Relaxed structures: PtAgIr6

In PtAgIr6, every Pt atom was replaced by Ni or Rh. Each began in the structure of PtAgIr6, and the atoms and the lattice relaxed within its symmetry.

PtAgIr6 (P4/mmm), relaxed in optB88-vdW (VASP):
{"group": "P4/mmm", "cell": {"a": 3.931, "c": 7.816}, "sites": [["Ag", "1b", 0, 0, 0.5], ["Ir", "1c", 0.5, 0.5, 0], ["Ir", "1d", 0.5, 0.5, 0.5], ["Ir", "4i", 0, 0.5, 0.2455], ["Pt", "1a", 0, 0, 0]]}

PtAgIr6 (P4/mmm), relaxed in r2SCAN-L (VASP):
{"group": "P4/mmm", "cell": {"a": 3.923, "c": 7.801}, "sites": [["Ag", "1b", 0, 0, 0.5], ["Ir", "1c", 0.5, 0.5, 0], ["Ir", "1d", 0.5, 0.5, 0.5], ["Ir", "4i", 0, 0.5, 0.2454], ["Pt", "1a", 0, 0, 0]]}

PtAgIr6 (P4/mmm), relaxed in HSE12s (our DFT code):
{"group": "P4/mmm", "cell": {"a": 3.867, "c": 7.681}, "sites": [["Ag", "1b", 0, 0, 0.5], ["Ir", "1c", 0.5, 0.5, 0], ["Ir", "1d", 0.5, 0.5, 0.5], ["Ir", "4i", 0, 0.5, 0.2442], ["Pt", "1a", 0, 0, 0]]}

NiAgIr6 (P4/mmm), spin-polarized, relaxed in PBEsol (our DFT code):
{"group": "P4/mmm", "cell": {"a": 3.826, "c": 7.641}, "sites": [["Ag", "1b", 0, 0, 0.5], ["Ir", "1c", 0.5, 0.5, 0], ["Ir", "1d", 0.5, 0.5, 0.5], ["Ir", "4i", 0, 0.5, 0.2396], ["Ni", "1a", 0, 0, 0]]}

NiAgIr6 (P4/mmm), spin-polarized, relaxed in optB88-vdW (VASP):
{"group": "P4/mmm", "cell": {"a": 3.883, "c": 7.753}, "sites": [["Ag", "1b", 0, 0, 0.5], ["Ir", "1c", 0.5, 0.5, 0], ["Ir", "1d", 0.5, 0.5, 0.5], ["Ir", "4i", 0, 0.5, 0.2393], ["Ni", "1a", 0, 0, 0]]}

NiAgIr6 (P4/mmm), spin-polarized, relaxed in r2SCAN-L (VASP):
{"group": "P4/mmm", "cell": {"a": 3.873, "c": 7.752}, "sites": [["Ag", "1b", 0, 0, 0.5], ["Ir", "1c", 0.5, 0.5, 0], ["Ir", "1d", 0.5, 0.5, 0.5], ["Ir", "4i", 0, 0.5, 0.239], ["Ni", "1a", 0, 0, 0]]}

NiAgIr6 (P4/mmm), spin-polarized, relaxed in HSE06 (our DFT code):
{"group": "P4/mmm", "cell": {"a": 3.832, "c": 7.695}, "sites": [["Ag", "1b", 0, 0, 0.5], ["Ir", "1c", 0.5, 0.5, 0], ["Ir", "1d", 0.5, 0.5, 0.5], ["Ir", "4i", 0, 0.5, 0.2392], ["Ni", "1a", 0, 0, 0]]}

NiAgIr6 (P4/mmm), spin-polarized, relaxed in HSE12s (our DFT code) (doubtful):
{"group": "P4/mmm", "cell": {"a": 3.832, "c": 7.694}, "sites": [["Ag", "1b", 0, 0, 0.5], ["Ir", "1c", 0.5, 0.5, 0], ["Ir", "1d", 0.5, 0.5, 0.5], ["Ir", "4i", 0, 0.5, 0.2402], ["Ni", "1a", 0, 0, 0]]}

RhAgIr6 (P4/mmm), relaxed in PBEsol (our DFT code):
{"group": "P4/mmm", "cell": {"a": 3.85, "c": 7.693}, "sites": [["Ag", "1b", 0, 0, 0.5], ["Ir", "1c", 0.5, 0.5, 0], ["Ir", "1d", 0.5, 0.5, 0.5], ["Ir", "4i", 0, 0.5, 0.2421], ["Rh", "1a", 0, 0, 0]]}

RhAgIr6 (P4/mmm), relaxed in optB88-vdW (VASP):
{"group": "P4/mmm", "cell": {"a": 3.907, "c": 7.799}, "sites": [["Ag", "1b", 0, 0, 0.5], ["Ir", "1c", 0.5, 0.5, 0], ["Ir", "1d", 0.5, 0.5, 0.5], ["Ir", "4i", 0, 0.5, 0.2419], ["Rh", "1a", 0, 0, 0]]}

RhAgIr6 (P4/mmm), relaxed in r2SCAN-L (VASP):
{"group": "P4/mmm", "cell": {"a": 3.9, "c": 7.784}, "sites": [["Ag", "1b", 0, 0, 0.5], ["Ir", "1c", 0.5, 0.5, 0], ["Ir", "1d", 0.5, 0.5, 0.5], ["Ir", "4i", 0, 0.5, 0.2419], ["Rh", "1a", 0, 0, 0]]}

RhAgIr6 (P4/mmm), relaxed in HSE06 (our DFT code):
{"group": "P4/mmm", "cell": {"a": 3.845, "c": 7.713}, "sites": [["Ag", "1b", 0, 0, 0.5], ["Ir", "1c", 0.5, 0.5, 0], ["Ir", "1d", 0.5, 0.5, 0.5], ["Ir", "4i", 0, 0.5, 0.2409], ["Rh", "1a", 0, 0, 0]]}

RhAgIr6 (P4/mmm), relaxed in HSE12s (our DFT code):
{"group": "P4/mmm", "cell": {"a": 3.835, "c": 7.697}, "sites": [["Ag", "1b", 0, 0, 0.5], ["Ir", "1c", 0.5, 0.5, 0], ["Ir", "1d", 0.5, 0.5, 0.5], ["Ir", "4i", 0, 0.5, 0.2408], ["Rh", "1a", 0, 0, 0]]}

NiAgIr6 (P4/mmm), held on the lattice of PtAgIr6, spin-polarized, relaxed in r2SCAN (our DFT code):
{"group": "P4/mmm", "cell": {"a": 3.891, "c": 7.738}, "sites": [["Ag", "1b", 0, 0, 0.5], ["Ir", "1c", 0.5, 0.5, 0], ["Ir", "1d", 0.5, 0.5, 0.5], ["Ir", "4i", 0, 0.5, 0.2386], ["Ni", "1a", 0, 0, 0]]}

NiAgIr6 (P4/mmm), held on the lattice of PtAgIr6, spin-polarized, relaxed in PBEsol (our DFT code):
{"group": "P4/mmm", "cell": {"a": 3.872, "c": 7.71}, "sites": [["Ag", "1b", 0, 0, 0.5], ["Ir", "1c", 0.5, 0.5, 0], ["Ir", "1d", 0.5, 0.5, 0.5], ["Ir", "4i", 0, 0.5, 0.2391], ["Ni", "1a", 0, 0, 0]]}

NiAgIr6 (P4/mmm), held on the lattice of PtAgIr6, spin-polarized, relaxed in optB88-vdW (VASP):
{"group": "P4/mmm", "cell": {"a": 3.931, "c": 7.816}, "sites": [["Ag", "1b", 0, 0, 0.5], ["Ir", "1c", 0.5, 0.5, 0], ["Ir", "1d", 0.5, 0.5, 0.5], ["Ir", "4i", 0, 0.5, 0.2388], ["Ni", "1a", 0, 0, 0]]}

NiAgIr6 (P4/mmm), held on the lattice of PtAgIr6, spin-polarized, relaxed in r2SCAN-L (VASP):
{"group": "P4/mmm", "cell": {"a": 3.923, "c": 7.801}, "sites": [["Ag", "1b", 0, 0, 0.5], ["Ir", "1c", 0.5, 0.5, 0], ["Ir", "1d", 0.5, 0.5, 0.5], ["Ir", "4i", 0, 0.5, 0.2385], ["Ni", "1a", 0, 0, 0]]}

NiAgIr6 (P4/mmm), held on the lattice of PtAgIr6, spin-polarized, relaxed in HSE06 (our DFT code):
{"group": "P4/mmm", "cell": {"a": 3.878, "c": 7.688}, "sites": [["Ag", "1b", 0, 0, 0.5], ["Ir", "1c", 0.5, 0.5, 0], ["Ir", "1d", 0.5, 0.5, 0.5], ["Ir", "4i", 0, 0.5, 0.2389], ["Ni", "1a", 0, 0, 0]]}

NiAgIr6 (P4/mmm), held on the lattice of PtAgIr6, spin-polarized, relaxed in HSE12s (our DFT code) (doubtful):
{"group": "P4/mmm", "cell": {"a": 3.867, "c": 7.681}, "sites": [["Ag", "1b", 0, 0, 0.5], ["Ir", "1c", 0.5, 0.5, 0], ["Ir", "1d", 0.5, 0.5, 0.5], ["Ir", "4i", 0, 0.5, 0.2401], ["Ni", "1a", 0, 0, 0]]}
